Monoclinic ScWNi2 from first principles

This crystal was derived from ScNbNi2 (Pm; itself made from NiTi by substitution) by replacing Nb by W.

VASP relaxed the cell in PBE, with PBE PAW potentials (Sc_sv, Ni, W_sv), a 450 eV cutoff, Gaussian smearing of 0.1 eV. That geometry also served for r2SCAN (VASP). A copy was also relaxed with the machine-learned potential PET-OMat-S.

Computing times, on virtual CPUs of a shared server
Method | k-points | One run
PBE (VASP) | 12×9×7 | 2.6 min on 1 CPU
r2SCAN (VASP) | 12×9×7 | 9.7 min on 2 CPUs
PET-OMat-S | n/a | under 1 s on 1 CPU
One run is the wall time to compute the 4-atom cell from scratch, at fixed geometry with those k-points, plus any analysis of its bands, orbitals and charges, which differs between methods.

The relaxed crystal lies within 0.1 Å of the higher symmetry Amm2. In a test of crystals so near a higher symmetry, about one in twenty had stopped over 1 meV per atom short of its minimum. The density of states is a broadened average over interpolated bands, and can be 20% or more from the value at the Fermi level itself. The properties listed below are for a state with no moment on Ni. The Fermi velocity is from interpolated bands, which at times puts it 10 to 20% too low.

The crystal is monoclinic (Pm). Its primitive cell in JSON:
{"lattice_angstrom": [[0.8188, 0.0, 2.6896], [0.0, -4.2114, 0.0], [4.2323, 0.0, -2.8131]], "species": ["Sc", "Ni", "Ni", "W"], "fractional": [[0.6524, 0.5, 0.7971], [0.9133, 0.5, 0.3359], [0.0836, 0.0, 0.662], [0.3506, 0.0, 0.2051]]}

Formation energy (eV/atom): PBE gives −0.115, PET-OMat-S gives −0.122
Volume per atom (Å³): PBE gives 14.41, PET-OMat-S gives 14.33
Bulk modulus (GPa): PET-OMat-S gives 170
Density of states at E_F (states/eV per atom): PBE gives 0.77, r2SCAN gives 0.69
Mean Fermi velocity (10⁵ m/s): PBE gives 2.2, r2SCAN gives 2.4

It has no band gap in PBE, and the states at the Fermi level are mainly Ni d and W d.

At 0 K, PET-OMat-S finds no imaginary vibration in a supercell of 64 atoms.